Relaxed structures: Sb2S3

Sheets with different numbers of (100) layers were taken from layered Sb2S3, stacked as in the bulk. Each sheet stands free in vacuum, and its atoms and in-plane lattice relaxed.

A sheet of Sb2S3 (Pnma), 3 layers, relaxed in PBE+D3(BJ):
30
Lattice="10.928 0 0 0 3.8385 0 0 0 28.8999" pbc="T T F"
S 3.355 0.96 6.433
Sb 4.991 2.879 7.17
S 0.538 2.879 7.296
S 6.862 0.96 8.325
Sb 1.708 0.96 8.485
Sb 8.975 2.879 9.137
S 4.055 2.879 9.441
S 10.295 0.96 10.249
Sb 5.801 0.96 10.59
S 7.57 2.879 11.252
S 2.119 0.96 12.073
Sb 0.383 2.879 12.723
S 4.826 2.879 13.05
S 9.534 0.96 13.888
Sb 3.556 0.96 14.2
Sb 7.372 2.879 14.7
S 1.394 2.879 15.012
S 6.102 0.96 15.85
Sb 10.545 0.96 16.177
S 8.809 2.879 16.827
S 3.358 0.96 17.647
Sb 5.127 2.879 18.31
S 0.633 2.879 18.651
S 6.873 0.96 19.459
Sb 1.953 0.96 19.763
Sb 9.22 2.879 20.415
S 4.066 2.879 20.575
S 10.39 0.96 21.604
Sb 5.937 0.96 21.73
S 7.573 2.879 22.467
